Relaxed structures from a DFT study of P on O's site in ZnO (P63mc)

They can include metastable forms and reference structures, such as a clean host or a free molecule. Learned potentials proposed many of the starting structures, and made any amorphous part.

A periodic cell (O35PZn36, charge +5), relaxed in r2SCAN:
72
Lattice="9.7064 0 0 4.8532 8.406 0 0 0 10.4233" pbc="T T T"
O 1.456 1.03 0.175
P 1.685 0.889 1.749
O 6.32 1.906 1.945
O 4.816 4.67 1.895
O 9.758 7.439 1.922
O 6.605 7.74 1.911
O 3.043 1.642 1.969
O 11.327 4.596 1.96
O 7.998 4.742 1.956
O 12.99 7.467 1.956
Zn 4.81 0.835 2.628
Zn 7.649 0.763 2.588
Zn 3.246 3.761 2.607
Zn 6.408 3.766 2.594
Zn 9.634 4.111 2.639
Zn 4.81 6.468 2.606
Zn 11.356 6.489 2.558
Zn 8.158 6.588 2.618
Zn 10.105 1.439 3.555
O 8.295 1.02 4.448
O 9.72 3.593 4.513
O 3.271 3.702 4.532
O 6.497 3.743 4.537
O 11.378 6.535 4.511
O 4.924 6.559 4.518
O 4.861 0.929 4.559
O 8.117 6.57 4.553
O 1.457 1.031 5.112
Zn 12.999 7.459 5.149
Zn 3.283 1.886 5.244
Zn 6.458 1.906 5.156
Zn 4.879 4.676 5.187
Zn 8.069 4.709 5.17
Zn 11.376 4.665 5.15
Zn 6.511 7.429 5.249
Zn 9.773 7.457 5.202
Zn 9.436 2.139 5.809
O 6.519 1.861 7.104
O 8.117 4.638 7.12
O 4.873 4.657 7.138
O 11.336 4.66 7.1
O 9.751 7.452 7.147
O 12.967 7.471 7.094
O 3.288 1.88 7.262
O 6.49 7.417 7.266
Zn 1.658 0.908 7.356
Zn 4.915 0.896 7.745
O 9.692 1.88 7.682
Zn 8.161 6.508 7.747
Zn 6.483 3.728 7.76
Zn 3.248 3.782 7.75
Zn 4.822 6.498 7.753
Zn 11.365 6.521 7.754
Zn 7.929 0.801 7.883
Zn 9.742 3.962 7.903
O 4.843 0.895 9.742
O 6.46 3.746 9.737
O 4.818 6.546 9.75
O 11.348 6.526 9.728
O 8.132 6.56 9.74
Zn 9.534 1.963 9.849
O 3.198 3.764 9.75
O 7.988 0.897 9.86
O 9.686 3.836 9.87
Zn 3.347 1.942 10.127
Zn 6.474 7.323 10.127
Zn 4.847 4.668 10.341
Zn 6.398 1.915 10.385
Zn 8.017 4.713 10.399
Zn 11.342 4.713 10.411
Zn 9.761 7.448 10.367
Zn 12.925 7.433 10.4

A periodic cell (O69PZn70, charge +5), relaxed in r2SCAN:
140
Lattice="9.7064 5.604 -5.2116 3.2355 11.208 5.2116 11.3242 -2.802 5.2116" pbc="T T T"
P 11.378 6.492 -3.515
O 8.098 4.643 -3.275
O 11.44 4.936 -3.307
Zn 6.423 3.666 -2.628
Zn 9.617 3.677 -2.566
Zn 7.595 6.322 -2.614
Zn 10.026 7.109 -1.814
O 8.276 6.609 -0.778
O 6.494 3.771 -0.658
O 9.719 3.793 -0.655
O 9.721 9.178 -0.697
O 11.302 12.058 -0.651
O 19.322 3.697 -0.621
O 12.876 3.799 -0.593
O 16.107 3.752 -0.629
O 14.495 6.574 -0.586
O 12.938 9.309 -0.61
O 11.161 6.636 -0.346
Zn 3.433 1.982 -0.207
Zn 17.706 4.705 -0.058
Zn 6.501 1.894 -0.009
Zn 9.674 1.924 0.016
Zn 12.924 1.921 0.006
Zn 4.88 4.698 -0.01
Zn 8.1 4.681 0.017
Zn 14.521 4.696 0.035
Zn 6.487 7.471 0.003
Zn 11.334 10.227 0.046
Zn 8.095 10.258 0
Zn 12.913 12.984 -0.015
O 1.477 1.002 0.112
Zn 11.297 4.72 0.086
Zn 12.892 7.469 0.091
Zn 16.116 7.512 0.077
Zn 14.551 10.264 0.081
Zn 9.61 7.583 0.517
O 3.036 1.625 1.919
O 17.688 4.734 1.937
O 4.834 -0.908 2.011
O 6.399 1.894 1.958
O 9.636 1.924 1.985
O 12.942 1.918 1.984
O 16.203 1.896 1.969
O 1.636 4.62 1.959
O 4.825 4.618 1.956
O 8.047 4.694 1.96
O 11.27 4.681 2.043
O 14.493 4.717 1.998
O 6.496 7.418 1.954
O 19.337 7.496 1.968
O 8.13 10.235 1.957
O 11.313 10.261 1.997
O 9.736 13.048 1.953
O 12.964 13.103 1.96
O 16.109 13.138 2.035
O 12.897 7.494 2.059
O 16.126 7.527 2.055
O 14.529 10.287 2.058
O 17.706 10.29 2.083
O 9.643 7.491 2.354
Zn 11.29 1.088 2.536
Zn 8.036 0.983 2.628
Zn 14.56 0.998 2.551
Zn 6.46 3.741 2.645
Zn 12.897 3.779 2.648
Zn 16.054 3.754 2.591
Zn 4.876 6.499 2.621
Zn 17.726 6.579 2.624
Zn 6.543 9.276 2.579
Zn 19.344 9.405 2.614
Zn 8.14 12.1 2.552
Zn 11.351 12.134 2.602
Zn 17.749 12.179 2.629
Zn 4.936 0.889 2.706
Zn 3.244 3.824 2.688
Zn 9.648 3.777 2.664
Zn 11.335 6.516 2.731
Zn 14.519 6.567 2.655
Zn 20.985 6.977 2.667
Zn 12.921 9.347 2.695
Zn 14.539 12.143 2.681
Zn 16.257 14.941 2.699
Zn 8.01 6.468 2.782
Zn 9.727 9.422 2.776
Zn 16.117 9.362 2.762
Zn 11.172 -0.855 4.553
O 8.016 0.971 4.601
O 11.289 1.018 4.572
O 14.548 0.981 4.561
O 6.436 3.745 4.605
O 12.943 3.75 4.618
O 16.225 3.744 4.56
O 9.652 3.769 4.63
O 4.851 6.515 4.591
O 14.567 6.535 4.635
O 17.823 6.516 4.595
O 3.177 9.287 4.573
O 6.523 9.32 4.573
O 19.418 9.299 4.593
O 8.121 12.108 4.552
O 20.985 12.106 4.581
O 11.331 12.169 4.571
O 17.761 12.169 4.615
O 8.05 6.515 4.719
O 11.322 6.526 4.685
O 9.715 9.36 4.71
O 12.933 9.354 4.681
O 14.532 12.165 4.665
O 16.16 9.349 4.812
Zn 4.841 10.018 4.986
Zn 9.625 1.907 5.191
Zn 12.928 1.895 5.185
Zn 11.302 4.651 5.235
Zn 14.578 4.657 5.207
Zn 16.197 7.399 5.222
Zn 9.694 7.458 5.248
Zn 12.938 7.46 5.237
Zn 21.043 10.247 5.188
Zn 17.862 10.323 5.195
Zn 22.59 13.027 5.153
Zn 19.398 13.098 5.191
Zn 8.03 4.645 5.318
Zn 6.443 7.443 5.282
Zn 8.102 10.27 5.271
Zn 11.321 10.326 5.263
Zn 14.497 10.324 5.275
O 11.309 4.614 7.219
O 14.594 4.624 7.186
O 12.919 7.429 7.221
O 9.673 7.467 7.231
O 11.284 10.325 7.234
O 17.838 10.296 7.246
O 16.201 7.425 7.277
Zn 16.198 9.329 7.312
O 14.539 10.288 7.454
Zn 12.967 3.764 7.798
Zn 11.273 6.497 7.809
Zn 14.526 6.484 7.769
Zn 9.694 9.325 7.816
Zn 12.809 9.271 7.762

A periodic cell (O69PZn70, charge +5), relaxed in r2SCAN:
140
Lattice="9.7064 5.604 -5.2116 3.2355 11.208 5.2116 11.3242 -2.802 5.2116" pbc="T T T"
P 11.039 6.719 -3.583
O 8.104 4.702 -3.287
O 11.233 5.157 -3.215
Zn 6.459 3.734 -2.659
Zn 9.665 3.787 -2.589
Zn 7.871 6.426 -2.516
Zn 12.653 5.78 -1.663
O 16.147 3.75 -0.651
O 6.47 3.781 -0.684
O 9.697 3.772 -0.65
O 12.896 3.908 -0.75
O 14.415 6.514 -0.717
O 8.128 6.553 -0.633
O 9.722 9.319 -0.613
O 12.944 9.349 -0.602
O 16.133 9.31 -0.605
O 11.323 12.122 -0.631
O 11.411 6.51 -0.392
Zn 3.387 1.962 -0.158
Zn 6.534 1.93 -0.084
O 1.51 1.002 -0.011
Zn 9.681 1.901 -0.029
Zn 12.948 1.934 -0.035
Zn 4.867 4.689 -0.006
Zn 8.066 4.675 0.027
Zn 17.768 4.674 -0.014
Zn 6.49 7.462 0.049
Zn 9.741 7.461 0.014
Zn 8.093 10.268 0.03
Zn 12.928 13.044 -0.003
Zn 14.613 4.655 0.094
Zn 16.158 7.482 0.066
Zn 11.326 10.289 0.052
Zn 14.563 10.278 0.079
Zn 11.168 4.636 0.233
Zn 12.93 7.631 0.251
O 9.706 1.932 1.941
O 16.193 1.903 1.949
O 6.571 1.961 1.899
O 12.993 1.962 1.918
O 16.164 12.952 1.928
O 4.828 -0.889 1.981
O 2.802 1.705 1.992
O 1.611 4.62 1.973
O 4.801 4.581 1.965
O 8.081 4.683 1.979
O 14.565 4.697 2.008
O 17.798 4.68 1.956
O 6.465 7.421 2.017
O 19.4 7.393 1.972
O 9.716 7.478 1.989
O 16.153 7.462 2.019
O 17.752 10.183 2.035
O 8.095 10.266 2.003
O 11.349 10.293 2.013
O 9.731 13.088 1.952
O 12.995 13.168 1.978
O 11.312 4.654 2.129
O 14.556 10.254 2.06
O 12.958 7.498 2.154
Zn 11.359 1.12 2.503
Zn 5.292 0.857 2.633
Zn 8.167 0.969 2.61
Zn 14.574 1.003 2.568
Zn 16.166 3.74 2.631
Zn 6.471 3.799 2.647
Zn 4.846 6.469 2.618
Zn 8.124 6.535 2.633
Zn 17.766 6.526 2.644
Zn 6.519 9.279 2.6
Zn 9.729 9.337 2.61
Zn 19.397 9.292 2.604
Zn 17.822 12.033 2.592
Zn 8.143 12.131 2.562
Zn 14.522 12.119 2.634
Zn 11.362 12.183 2.563
Zn 16.495 14.637 2.586
Zn 3.2 3.759 2.676
Zn 9.65 3.755 2.699
Zn 12.966 3.779 2.691
Zn 14.569 6.534 2.713
Zn 11.308 6.555 2.678
Zn 21.022 6.734 2.701
Zn 16.142 9.305 2.737
Zn 12.932 9.38 2.738
Zn 11.203 -0.853 4.45
O 9.632 -1.892 4.506
O 11.319 1.025 4.516
O 11.342 12.159 4.538
O 8.026 0.935 4.574
O 14.537 0.967 4.563
O 9.671 3.717 4.649
O 12.952 3.749 4.638
O 16.204 3.744 4.595
O 4.833 6.509 4.592
O 8.095 6.485 4.604
O 11.313 6.53 4.64
O 17.814 6.519 4.614
O 3.203 9.336 4.593
O 6.506 9.323 4.625
O 9.706 9.327 4.593
O 19.411 9.317 4.586
O 8.12 12.144 4.584
O 21.003 12.129 4.561
O 14.569 12.19 4.622
O 17.77 12.187 4.563
O 14.571 6.522 4.668
O 12.95 9.364 4.715
O 16.171 9.345 4.777
Zn 4.854 10.119 5.02
Zn 6.472 7.397 5.146
Zn 9.665 1.853 5.211
Zn 12.929 1.896 5.221
Zn 11.303 4.659 5.224
Zn 16.199 7.396 5.246
Zn 9.693 7.457 5.212
Zn 12.932 7.451 5.226
Zn 8.126 10.28 5.177
Zn 11.289 10.312 5.182
Zn 14.531 10.343 5.245
Zn 17.862 10.329 5.187
Zn 21.033 10.264 5.18
Zn 19.415 13.078 5.188
Zn 22.601 13.069 5.161
Zn 8.051 4.631 5.266
Zn 14.582 4.644 5.257
O 11.302 4.617 7.205
O 14.571 4.628 7.225
O 12.918 7.428 7.203
O 9.667 7.463 7.196
O 11.27 10.334 7.169
O 17.839 10.316 7.225
O 16.187 7.438 7.293
Zn 16.212 9.334 7.312
O 14.557 10.313 7.409
Zn 12.813 9.284 7.694
Zn 12.939 3.733 7.813
Zn 11.288 6.488 7.792
Zn 14.516 6.489 7.804
Zn 9.757 9.296 7.812

A periodic cell (O35PZn36, charge +5), relaxed in r2SCAN:
72
Lattice="9.7064 0 0 4.8532 8.406 0 0 0 10.4233" pbc="T T T"
Zn 11.478 4.723 0.001
O 3.355 1.903 1.88
O 4.884 4.648 1.919
O 6.454 7.383 1.857
O 9.716 7.454 1.891
Zn 8.264 0.969 2.042
O 6.566 1.85 1.987
O 8.047 4.654 1.976
O 11.425 4.723 1.984
O 13.005 7.478 1.968
Zn 2.017 0.716 2.295
Zn 9.746 4.093 2.431
Zn 4.958 0.895 2.522
Zn 8.109 6.542 2.501
Zn 3.301 3.733 2.562
Zn 6.442 3.704 2.563
Zn 4.861 6.477 2.562
Zn 11.364 6.631 2.566
P 9.616 1.702 3.934
O 1.31 1.024 4.267
O 9.707 3.229 4.34
O 4.719 0.904 4.494
O 3.201 3.704 4.521
O 4.815 6.547 4.53
O 8.039 6.632 4.481
O 11.328 6.561 4.544
O 6.455 3.695 4.552
O 8.515 1.117 4.899
Zn 4.798 4.68 5.136
Zn 7.822 4.89 5.147
Zn 3.146 1.891 5.162
Zn 6.13 1.924 5.219
Zn 11.434 4.731 5.194
Zn 12.947 7.446 5.243
Zn 6.387 7.478 5.155
Zn 9.7 7.461 5.168
Zn 8.518 2.532 6.341
O 8.176 4.455 7.026
O 3.236 1.82 7.094
O 6.631 1.841 7.119
O 4.871 4.633 7.089
O 11.348 4.655 7.112
O 6.491 7.448 7.089
O 9.719 7.431 7.114
O 12.956 7.47 7.186
Zn 4.853 0.879 7.748
Zn 4.869 6.486 7.749
Zn 8.107 6.519 7.729
Zn 1.663 0.875 7.788
O 9.658 1.897 7.758
Zn 3.264 3.7 7.754
Zn 6.402 3.737 7.838
Zn 11.332 6.525 7.77
Zn 9.866 3.946 8.069
Zn 8.008 0.708 8.152
O 4.934 0.911 9.693
O 3.28 3.732 9.71
O 4.886 6.499 9.701
O 8.139 6.484 9.673
O 11.364 6.539 9.729
O 1.727 0.881 9.823
O 6.503 3.719 9.755
Zn 9.819 1.891 9.949
O 9.768 3.808 10.012
O 8.153 0.916 10.14
Zn 3.345 1.883 10.298
Zn 6.507 7.381 10.28
Zn 9.734 7.45 10.33
Zn 6.429 1.9 10.42
Zn 4.881 4.66 10.379
Zn 8.052 4.688 10.409
Zn 12.999 7.318 10.418

A periodic cell (O69PZn70, charge +5), relaxed in r2SCAN:
140
Lattice="9.7064 5.604 -5.2116 3.2355 11.208 5.2116 11.3242 -2.802 5.2116" pbc="T T T"
O 8.113 4.648 -3.26
O 11.3 4.561 -3.265
Zn 11.752 6.282 -2.78
Zn 6.476 3.72 -2.63
Zn 9.676 3.659 -2.607
P 9.574 7.243 -1.295
O 10.965 6.601 -0.897
O 9.651 8.776 -0.873
O 6.493 3.754 -0.653
O 12.916 9.325 -0.654
O 11.294 12.077 -0.656
O 1.665 0.884 -0.586
O 9.663 3.73 -0.642
O 12.868 3.798 -0.605
O 16.134 3.756 -0.605
O 14.458 6.553 -0.623
O 17.736 6.573 -0.588
O 19.436 3.744 -0.407
O 8.436 6.672 -0.361
Zn 3.308 1.867 -0.085
Zn 6.479 1.868 -0.017
Zn 9.692 1.857 0.033
Zn 12.914 1.905 0.007
Zn 4.845 4.618 -0.03
Zn 14.519 4.681 0.011
Zn 17.72 4.709 -0.038
Zn 6.126 7.522 -0.005
Zn 16.102 7.475 0.039
Zn 14.566 10.282 0.031
Zn 12.943 13.028 0.003
Zn 8.078 4.591 0.068
Zn 11.238 4.579 0.06
Zn 12.968 7.546 0.076
Zn 11.48 10.329 0.102
Zn 8.477 8.233 0.997
O 16.201 1.836 1.943
O 3.304 1.926 1.925
O 4.892 4.692 1.94
O 6.631 7.489 1.89
O 8.152 10.094 1.862
O 4.797 -0.911 2.049
O 6.487 1.875 1.955
O 9.701 1.89 2.008
O 12.956 1.876 1.985
O 8.083 4.649 2.002
O 1.675 4.69 1.963
O 11.295 4.71 1.98
O 14.548 4.678 1.977
O 17.826 4.665 1.986
O 12.874 7.479 1.99
O 16.117 7.467 2.013
O 19.334 7.509 2.009
O 11.332 10.258 2.005
O 14.519 10.251 1.991
O 17.723 10.27 2.04
O 9.74 13.043 1.972
O 12.942 13.028 1.965
O 16.126 13.039 2.034
Zn 19.491 3.743 2.11
O 9.641 7.535 2.326
Zn 16.159 3.698 2.508
Zn 21.027 6.979 2.548
Zn 14.581 0.922 2.556
Zn 4.93 0.954 2.631
Zn 8.086 0.969 2.645
Zn 11.33 1.008 2.597
Zn 6.459 3.714 2.626
Zn 3.299 3.777 2.596
Zn 12.929 3.75 2.59
Zn 4.906 6.53 2.6
Zn 14.497 6.526 2.622
Zn 17.72 6.528 2.571
Zn 19.379 9.444 2.565
Zn 8.148 12.114 2.584
Zn 17.776 12.151 2.615
Zn 9.71 3.738 2.662
Zn 11.288 6.548 2.661
Zn 6.435 9.329 2.697
Zn 12.958 9.328 2.711
Zn 16.121 9.329 2.663
Zn 11.347 12.14 2.657
Zn 14.531 12.095 2.676
Zn 16.191 14.861 2.653
Zn 8.102 6.372 2.847
Zn 9.867 9.419 2.91
O 14.553 0.913 4.541
O 16.094 3.669 4.5
O 8.124 12.092 4.538
O 11.299 0.98 4.646
O 6.428 3.715 4.59
O 12.888 3.727 4.561
O 9.665 3.758 4.623
O 4.855 6.523 4.551
O 11.315 6.542 4.635
O 14.514 6.526 4.595
O 17.763 6.513 4.581
O 3.237 9.275 4.551
O 6.492 9.309 4.614
O 16.162 9.347 4.65
O 19.409 9.448 4.552
O 11.328 12.125 4.615
O 21.028 12.137 4.57
O 17.763 12.206 4.59
Zn 11.387 -0.906 4.744
O 8.048 6.507 4.749
O 12.951 9.353 4.672
O 14.544 12.128 4.651
O 9.728 9.376 4.803
Zn 9.64 1.9 5.202
Zn 12.98 1.882 5.164
Zn 14.483 4.648 5.163
Zn 11.301 4.673 5.214
Zn 16.074 7.485 5.213
Zn 19.019 7.779 5.235
Zn 4.833 10.193 5.171
Zn 21.066 10.3 5.221
Zn 17.74 10.38 5.204
Zn 22.662 12.985 5.162
Zn 19.414 13.081 5.174
Zn 8.025 4.616 5.294
Zn 6.428 7.452 5.296
Zn 9.699 7.451 5.276
Zn 12.911 7.477 5.262
Zn 8.066 10.277 5.303
Zn 14.555 10.283 5.335
Zn 11.374 10.31 5.366
O 14.639 4.663 7.14
O 11.347 4.647 7.195
O 16.212 7.444 7.185
O 9.693 7.474 7.246
O 12.951 7.472 7.248
O 17.849 10.221 7.178
O 11.334 10.283 7.332
O 14.569 10.268 7.371
Zn 13.011 3.81 7.793
Zn 11.309 6.527 7.805
Zn 14.57 6.518 7.789
Zn 9.671 9.342 7.837
Zn 16.246 9.304 7.796
Zn 12.911 9.301 7.884

A periodic cell (O35PZn36, charge +4, atomic moments summing to 0.7 μB), relaxed in r2SCAN:
72
Lattice="9.7064 0 0 4.8532 8.406 0 0 0 10.4233" pbc="T T T"
Zn 9.704 7.472 0
Zn 6.45 7.354 0.092
O 1.433 1.144 0.209
P 1.471 1.708 1.707
O 3.016 1.997 1.931
O 4.87 4.564 1.905
O 11.371 4.755 1.949
O 6.359 1.848 1.953
O 8.173 4.515 1.952
O 6.475 7.209 2.049
O 9.642 7.495 1.971
O 12.956 7.501 1.978
Zn 4.737 6.365 2.547
Zn 4.755 0.91 2.609
Zn 6.496 3.717 2.594
Zn 9.824 3.762 2.572
Zn 8.171 6.366 2.613
Zn 11.272 6.594 2.587
Zn 7.719 0.788 2.741
Zn 3.255 3.916 2.691
Zn 1.294 0.058 3.398
O 4.797 0.975 4.543
O 9.752 3.704 4.527
O 6.469 3.777 4.548
O 4.923 6.641 4.525
O 11.334 6.605 4.54
O 8.089 0.984 4.598
O 3.242 3.783 4.608
O 8.11 6.525 4.575
O 1.573 0.865 5.056
Zn 6.406 1.933 5.199
Zn 8.12 4.635 5.173
Zn 4.88 4.719 5.208
Zn 11.321 4.75 5.183
Zn 9.711 7.505 5.204
Zn 12.962 7.47 5.21
Zn 3.273 1.949 5.259
Zn 9.61 1.956 5.347
Zn 6.556 7.13 5.533
O 6.408 1.916 7.147
O 8.048 4.723 7.136
O 11.317 4.743 7.129
O 4.852 4.733 7.16
O 9.671 7.492 7.164
O 12.941 7.477 7.156
Zn 1.597 0.936 7.344
O 3.219 1.929 7.27
O 9.645 1.925 7.423
O 6.454 7.446 7.417
Zn 7.923 0.894 7.744
Zn 3.217 3.843 7.747
Zn 9.694 3.927 7.741
Zn 4.843 0.928 7.775
Zn 6.451 3.776 7.781
Zn 11.3 6.591 7.793
Zn 4.771 6.538 7.904
Zn 8.135 6.529 7.903
Zn 9.537 1.991 9.696
O 3.204 3.829 9.737
O 9.72 3.859 9.739
O 4.831 0.918 9.772
O 8.005 0.924 9.753
O 6.471 3.74 9.757
O 11.308 6.598 9.762
O 4.827 6.585 9.86
O 8.064 6.57 9.859
Zn 3.383 2.016 10.151
Zn 6.437 1.897 10.399
Zn 4.872 4.686 10.36
Zn 8.062 4.678 10.409
Zn 11.326 4.762 10.397
Zn 12.904 7.497 10.417

A periodic cell (O35PZn36, charge +5), relaxed in HSE06:
72
Lattice="9.7064 0 0 4.8532 8.406 0 0 0 10.4233" pbc="T T T"
O 1.442 0.94 0.055
P 1.208 0.87 1.667
O 6.773 1.894 1.922
O 11.272 4.648 1.942
O 8.034 4.718 1.912
O 12.951 7.489 1.942
O 4.778 4.577 1.97
O 9.695 7.519 1.971
O 6.366 7.748 1.985
O 2.486 1.624 2.215
Zn 8.083 6.545 2.443
Zn 8.417 0.928 2.514
Zn 11.355 6.525 2.535
Zn 5.43 0.796 2.621
Zn 3.13 3.724 2.61
Zn 6.446 3.738 2.565
Zn 4.747 6.438 2.583
Zn 9.646 4.056 2.698
Zn 2.917 0.412 3.759
O 7.997 6.805 4.442
O 4.739 0.982 4.463
O 8.148 0.997 4.476
O 3.204 3.755 4.548
O 6.456 3.796 4.516
O 4.826 6.549 4.525
O 11.294 6.577 4.492
O 9.663 3.799 4.584
Zn 6.543 1.952 5.134
Zn 8.021 4.776 5.141
Zn 12.912 7.514 5.112
O 1.694 0.949 5.173
Zn 9.684 1.95 5.226
Zn 4.832 4.693 5.168
Zn 11.331 4.743 5.196
Zn 9.758 7.471 5.238
Zn 6.314 7.317 5.436
Zn 3.409 2.161 5.552
O 6.417 1.906 7.071
O 4.797 4.654 7.129
O 8.016 4.747 7.083
O 11.313 4.714 7.142
O 12.891 7.466 7.069
O 9.687 7.514 7.161
Zn 1.605 0.947 7.3
O 9.647 1.921 7.367
O 6.409 7.434 7.427
O 3.259 1.915 7.471
Zn 7.956 0.883 7.668
Zn 9.653 3.901 7.682
Zn 6.429 3.767 7.751
Zn 4.687 6.477 7.782
Zn 8.142 6.539 7.809
Zn 11.304 6.566 7.792
Zn 4.931 0.924 7.856
Zn 3.186 3.868 7.884
Zn 9.559 1.944 9.641
O 8.015 0.88 9.672
O 6.433 3.752 9.732
O 9.667 3.811 9.698
O 4.743 6.484 9.769
O 11.288 6.546 9.759
O 8.104 6.567 9.805
O 4.856 0.948 9.853
O 3.154 3.737 9.857
Zn 6.401 7.318 9.944
Zn 3.255 1.885 10.103
Zn 8.039 4.664 10.343
Zn 6.508 1.913 10.365
Zn 4.821 4.628 10.415
Zn 11.253 4.707 10.388
Zn 9.723 7.483 10.401
Zn 12.882 7.472 10.39

A periodic cell (O35PZn36, charge +4, net moment 1 μB), relaxed in HSE06:
72
Lattice="9.7064 0 0 4.8532 8.406 0 0 0 10.4233" pbc="T T T"
Zn 11.333 4.707 0.011
Zn 12.919 7.451 0.003
O 1.492 0.994 0.173
P 1.754 0.828 1.749
O 3.124 1.589 1.904
O 6.336 1.912 1.938
O 4.798 4.689 1.92
O 7.992 4.751 1.946
O 9.773 7.436 1.925
O 6.663 7.666 1.877
O 11.277 4.608 1.985
O 12.975 7.531 1.982
Zn 7.853 0.947 2.55
Zn 4.886 0.824 2.636
Zn 3.211 3.797 2.609
Zn 6.415 3.77 2.594
Zn 9.574 3.87 2.558
Zn 4.788 6.505 2.606
Zn 8.214 6.545 2.639
Zn 11.363 6.505 2.587
Zn 10.145 1.563 3.504
O 8.227 0.998 4.537
O 3.246 3.708 4.527
O 6.475 3.745 4.544
O 11.364 6.53 4.54
O 4.895 6.553 4.524
O 4.846 0.93 4.566
O 9.71 3.631 4.571
O 8.098 6.575 4.569
O 1.445 1.043 5.085
Zn 3.268 1.89 5.214
Zn 6.452 1.896 5.156
Zn 4.861 4.671 5.176
Zn 8.062 4.701 5.16
Zn 11.34 4.663 5.164
Zn 6.477 7.446 5.218
Zn 9.76 7.456 5.198
Zn 12.972 7.476 5.162
Zn 9.393 2.087 5.765
O 6.505 1.868 7.117
O 8.104 4.647 7.124
O 4.864 4.662 7.138
O 11.342 4.665 7.129
O 9.747 7.454 7.149
O 12.958 7.465 7.123
O 3.275 1.881 7.242
O 6.479 7.431 7.248
Zn 1.637 0.922 7.308
Zn 4.902 0.901 7.732
O 9.685 1.885 7.658
Zn 8.147 6.517 7.732
Zn 6.477 3.734 7.762
Zn 3.249 3.777 7.761
Zn 4.822 6.502 7.758
Zn 11.355 6.523 7.776
Zn 7.931 0.814 7.875
Zn 9.732 3.946 7.883
O 4.859 0.898 9.725
O 6.451 3.751 9.745
O 8.135 6.547 9.722
O 8.006 0.907 9.842
O 3.202 3.753 9.767
O 9.693 3.827 9.846
O 11.351 6.525 9.755
O 4.817 6.551 9.763
Zn 9.561 1.957 9.882
Zn 3.368 1.935 10.143
Zn 6.484 7.295 10.139
Zn 6.413 1.911 10.386
Zn 4.842 4.671 10.361
Zn 8.028 4.7 10.398
Zn 9.751 7.45 10.37

A periodic cell (O35PZn36, charge +3), relaxed in HSE06:
72
Lattice="9.7064 0 0 4.8532 8.406 0 0 0 10.4233" pbc="T T T"
Zn 6.46 7.363 0.149
O 1.432 1.118 0.212
P 1.415 1.713 1.75
O 6.365 1.86 1.945
O 3.021 2.05 1.876
O 8.198 4.494 1.943
O 4.852 4.57 1.911
O 11.372 4.846 1.933
O 9.645 7.528 1.97
O 12.976 7.534 1.974
O 6.506 7.058 2.072
Zn 9.867 3.669 2.451
Zn 4.72 0.956 2.578
Zn 6.495 3.742 2.579
Zn 3.21 3.924 2.645
Zn 8.222 6.336 2.622
Zn 4.741 6.375 2.572
Zn 11.283 6.646 2.595
Zn 7.739 0.818 2.73
Zn 1.363 0.102 3.281
O 4.793 0.969 4.524
O 9.757 3.681 4.473
O 6.468 3.756 4.542
O 8.083 0.971 4.595
O 3.225 3.759 4.574
O 8.131 6.497 4.587
O 4.877 6.574 4.552
O 11.329 6.614 4.551
O 1.591 0.795 5.05
Zn 8.137 4.603 5.144
Zn 11.303 4.739 5.13
Zn 3.253 1.928 5.224
Zn 6.405 1.912 5.187
Zn 4.86 4.673 5.2
Zn 9.701 7.507 5.209
Zn 12.962 7.465 5.222
Zn 9.648 1.924 5.271
Zn 6.53 7.123 5.456
O 6.415 1.904 7.142
O 8.06 4.702 7.119
O 11.318 4.75 7.092
O 3.218 1.922 7.24
O 4.851 4.717 7.16
O 9.675 7.503 7.175
O 12.946 7.482 7.172
Zn 1.609 0.896 7.282
O 9.671 1.908 7.365
O 6.465 7.408 7.36
Zn 7.961 0.912 7.737
Zn 3.206 3.833 7.726
Zn 9.71 3.893 7.705
Zn 4.838 0.943 7.787
Zn 6.459 3.771 7.779
Zn 11.303 6.588 7.788
Zn 4.792 6.534 7.895
Zn 8.136 6.516 7.886
O 8.025 0.962 9.745
Zn 9.576 2.009 9.75
O 3.2 3.844 9.709
O 9.723 3.876 9.694
O 4.814 0.961 9.779
O 6.468 3.765 9.759
O 8.069 6.581 9.845
O 11.311 6.632 9.76
O 4.839 6.599 9.854
Zn 3.339 2.034 10.189
Zn 6.439 1.917 10.386
Zn 4.856 4.701 10.368
Zn 8.072 4.692 10.405
Zn 11.325 4.785 10.389
Zn 9.695 7.502 10.419
Zn 12.919 7.523 10.413

A periodic cell (O35PZn36, charge +2, net moment 1 μB), relaxed in HSE06:
72
Lattice="9.7064 0 0 4.8532 8.406 0 0 0 10.4233" pbc="T T T"
Zn 6.522 1.868 0.034
Zn 8.128 4.631 0.046
Zn 4.863 4.662 0.013
Zn 11.353 4.674 0.032
Zn 12.966 7.454 0.021
Zn 2.06 0.599 1.645
O 3.478 1.886 1.798
O 6.595 7.13 1.756
O 6.576 1.846 2.012
O 4.853 4.647 1.978
O 8.175 4.556 2.021
O 11.316 4.634 2.007
O 9.739 7.457 1.972
O 12.983 7.487 2.001
Zn 4.949 0.907 2.608
Zn 3.243 3.691 2.571
Zn 6.477 3.734 2.596
Zn 8.192 6.429 2.611
Zn 4.905 6.526 2.564
Zn 11.363 6.511 2.586
Zn 8 0.845 2.8
Zn 9.74 3.777 2.816
P 10.35 1.501 3.063
O 1.266 1.157 4.544
O 4.812 6.601 4.545
O 4.752 0.972 4.569
O 3.164 3.763 4.552
O 6.412 3.783 4.568
O 8.02 6.637 4.566
O 11.296 6.581 4.553
O 7.976 0.983 4.761
O 9.617 3.871 4.799
Zn 3.207 1.954 5.202
Zn 6.329 1.951 5.246
Zn 4.794 4.715 5.155
Zn 11.308 4.75 5.248
Zn 6.397 7.489 5.187
Zn 9.688 7.501 5.186
Zn 12.893 7.477 5.242
Zn 7.95 4.784 5.251
Zn 9.381 2.096 5.546
O 4.838 4.675 7.129
O 3.199 1.873 7.162
O 6.437 1.912 7.205
O 8.032 4.682 7.211
O 11.312 4.708 7.209
O 6.452 7.501 7.154
O 9.71 7.48 7.15
O 12.911 7.48 7.198
O 9.681 1.889 7.453
Zn 1.653 0.911 7.816
Zn 4.846 0.925 7.766
Zn 7.965 0.897 7.846
Zn 3.223 3.779 7.769
Zn 9.681 3.876 7.847
Zn 4.81 6.524 7.752
Zn 8.104 6.554 7.753
Zn 6.424 3.765 7.862
Zn 11.304 6.559 7.86
O 4.963 0.897 9.732
O 3.246 3.782 9.735
O 4.812 6.496 9.718
O 8.202 6.457 9.717
O 8.122 0.911 9.834
O 6.492 3.733 9.837
O 9.752 3.724 9.834
O 11.359 6.527 9.825
O 1.727 0.853 9.924
Zn 9.766 1.839 9.93
Zn 3.449 1.96 10.238
Zn 6.508 7.202 10.198
Zn 9.743 7.46 10.416
